Computed properties of Al3GaSb2Bi2 (Fmm2)

Al3GaSb2Bi2 was built from Ga2SbBi (P-4m2) by replacing 75% of the Ga by Al in an ordered pattern.

How was it computed?
We optimised the atoms and lattice with plane-wave r2SCAN in our DFT code, keeping the symmetry. For comparison we relaxed it with the hybrid HSE06 (our DFT code) and PBEsol (our DFT code).

Computing times, on virtual CPUs of a shared AMD EPYC server
Method | k-points | One run
r2SCAN (our DFT code) | 7×7×7 | 2.8 min on 1 CPU
PBEsol (our DFT code) | 7×7×7 | 1.9 min on 1 CPU
MS0 (VASP) | 7×7×7 | not given
HSE06 (our DFT code) | 7×7×7 | 2.6 min on 12 CPUs
One run is the wall time to compute the 8-atom cell from scratch, at fixed geometry with those k-points, plus any analysis of its bands, orbitals and charges, which differs between methods.

Spin-orbit coupling is left out of the properties listed below, though the crystal holds Bi and Sb.

Where are the atoms?
The crystal is orthorhombic (Fmm2). Its primitive cell in POSCAR format:
Al3GaSb2Bi2
1.0
-4.4264 4.4259 0
-4.4264 -4.4259 0
4.4264 0 6.2699
Al Ga Sb Bi
3 1 2 2
Direct
0.3784 0.8784 0.2569
0.8784 0.3784 0.2569
0.6212 0.6212 0.7424
0.122 0.122 0.744
0.249 0.7513 0.5003
0.7513 0.249 0.5003
0.0001 0.0001 0.9997
0.4996 0.4996 0.9997

What does the calculation predict?
Property | r2SCAN | HSE06 | PBEsol
Band gap (eV) | 0.50 | 0.75 | 0.13
Formation energy (eV/atom) | −0.127 | −0.149 | −0.007
Volume per atom (Å³) | 30.71 | 30.59 | 30.43
Bulk modulus (GPa) | n/a | n/a | 47
Harmonic-mean hole mass (m_e) | 0.08 | 0.10 | n/a
Shear modulus (GPa) | n/a | n/a | 26

In r2SCAN the gap is nearly direct in this ordered cell; the valence edge is mainly Bi p and Sb p.

What is known of its stability?
At 0 K, r2SCAN finds no imaginary vibration at the zone centre. Its r2SCAN energy of mixing from Ga2SbBi and Al2SbBi in the P-4m2 structure is +4 meV/atom.